Relaxed structures: KAg3Se2

Biaxial strain was applied to KAg3Se2 in the (010) plane. Positive strain is tensile. The atoms and the rest of the lattice relaxed, so that the only stress is the imposed one.

KAg3Se2 (C2/m), relaxed in r2SCAN (VASP):
{"group": "C2/m", "cell": {"a": 16.541, "b": 4.368, "c": 8.868, "beta": 115.09}, "sites": [["Ag", "4i", 0.0578, 0, 0.4049], ["Ag", "4i", 0.0928, 0.5, 0.6461], ["Ag", "4i", 0.1878, 0.5, 0.4359], ["K", "4i", 0.1346, 0, 0.049], ["Se", "4i", 0.0157, 0.5, 0.2103], ["Se", "4i", 0.2035, 0, 0.7094]]}

KAg3Se2 (C2/m), -1.5% biaxial strain in the (010) plane, relaxed in r2SCAN (VASP):
{"group": "C2/m", "cell": {"a": 16.287, "b": 4.418, "c": 8.74, "beta": 115.19}, "sites": [["Ag", "4i", 0.0581, 0, 0.4031], ["Ag", "4i", 0.0938, 0.5, 0.645], ["Ag", "4i", 0.1889, 0.5, 0.4337], ["K", "4i", 0.1354, 0, 0.0479], ["Se", "4i", 0.0154, 0.5, 0.2085], ["Se", "4i", 0.2033, 0, 0.7153]]}

KAg3Se2 (C2/m), -1.5% biaxial strain in the (010) plane, relaxed in PBE (VASP):
{"group": "C2/m", "cell": {"a": 16.447, "b": 4.469, "c": 8.818, "beta": 115.28}, "sites": [["Ag", "4i", 0.0568, 0, 0.3992], ["Ag", "4i", 0.0938, 0.5, 0.6447], ["Ag", "4i", 0.1878, 0.5, 0.4302], ["K", "4i", 0.1372, 0, 0.0495], ["Se", "4i", 0.0144, 0.5, 0.2072], ["Se", "4i", 0.2014, 0, 0.7103]]}

KAg3Se2 (C2/m), +1.5% biaxial strain in the (010) plane, relaxed in r2SCAN (VASP):
{"group": "C2/m", "cell": {"a": 16.783, "b": 4.323, "c": 9.006, "beta": 115.19}, "sites": [["Ag", "4i", 0.0574, 0, 0.4065], ["Ag", "4i", 0.0923, 0.5, 0.6473], ["Ag", "4i", 0.1869, 0.5, 0.4386], ["K", "4i", 0.1335, 0, 0.0523], ["Se", "4i", 0.0153, 0.5, 0.212], ["Se", "4i", 0.204, 0, 0.7035]]}

KAg3Se2 (C2/m), +1.5% biaxial strain in the (010) plane, relaxed in PBE (VASP):
{"group": "C2/m", "cell": {"a": 16.948, "b": 4.377, "c": 9.086, "beta": 115.28}, "sites": [["Ag", "4i", 0.0566, 0, 0.4031], ["Ag", "4i", 0.0929, 0.5, 0.647], ["Ag", "4i", 0.1862, 0.5, 0.4348], ["K", "4i", 0.1349, 0, 0.0538], ["Se", "4i", 0.0142, 0.5, 0.2119], ["Se", "4i", 0.2023, 0, 0.6994]]}

KAg3Se2 (C2/m), +3% biaxial strain in the (010) plane, relaxed in r2SCAN (VASP):
{"group": "C2/m", "cell": {"a": 17.031, "b": 4.28, "c": 9.139, "beta": 115.19}, "sites": [["Ag", "4i", 0.0573, 0, 0.4086], ["Ag", "4i", 0.0919, 0.5, 0.6486], ["Ag", "4i", 0.1863, 0.5, 0.442], ["K", "4i", 0.1319, 0, 0.0571], ["Se", "4i", 0.015, 0.5, 0.2139], ["Se", "4i", 0.2044, 0, 0.6978]]}

KAg3Se2 (C2/m), +3% biaxial strain in the (010) plane, relaxed in PBE (VASP):
{"group": "C2/m", "cell": {"a": 17.198, "b": 4.335, "c": 9.221, "beta": 115.28}, "sites": [["Ag", "4i", 0.0567, 0, 0.4052], ["Ag", "4i", 0.0927, 0.5, 0.6482], ["Ag", "4i", 0.1857, 0.5, 0.4388], ["K", "4i", 0.1331, 0, 0.0588], ["Se", "4i", 0.0137, 0.5, 0.2143], ["Se", "4i", 0.2029, 0, 0.6939]]}

KAg3Se2 (C2/m), +3% biaxial strain in the (010) plane, other dimensions held, relaxed in r2SCAN (VASP):
{"group": "C2/m", "cell": {"a": 17.031, "b": 4.369, "c": 9.139, "beta": 115.19}, "sites": [["Ag", "4i", 0.058, 0, 0.4076], ["Ag", "4i", 0.0924, 0.5, 0.6444], ["Ag", "4i", 0.1868, 0.5, 0.4399], ["K", "4i", 0.1321, 0, 0.0557], ["Se", "4i", 0.0147, 0.5, 0.2177], ["Se", "4i", 0.2035, 0, 0.6971]]}

KAg3Se2 (C2/m), +3% biaxial strain in the (010) plane, other dimensions held, relaxed in PBE (VASP):
{"group": "C2/m", "cell": {"a": 17.198, "b": 4.421, "c": 9.221, "beta": 115.28}, "sites": [["Ag", "4i", 0.0578, 0, 0.4044], ["Ag", "4i", 0.0935, 0.5, 0.6444], ["Ag", "4i", 0.1861, 0.5, 0.4355], ["K", "4i", 0.1334, 0, 0.0567], ["Se", "4i", 0.0135, 0.5, 0.2184], ["Se", "4i", 0.2021, 0, 0.6939]]}
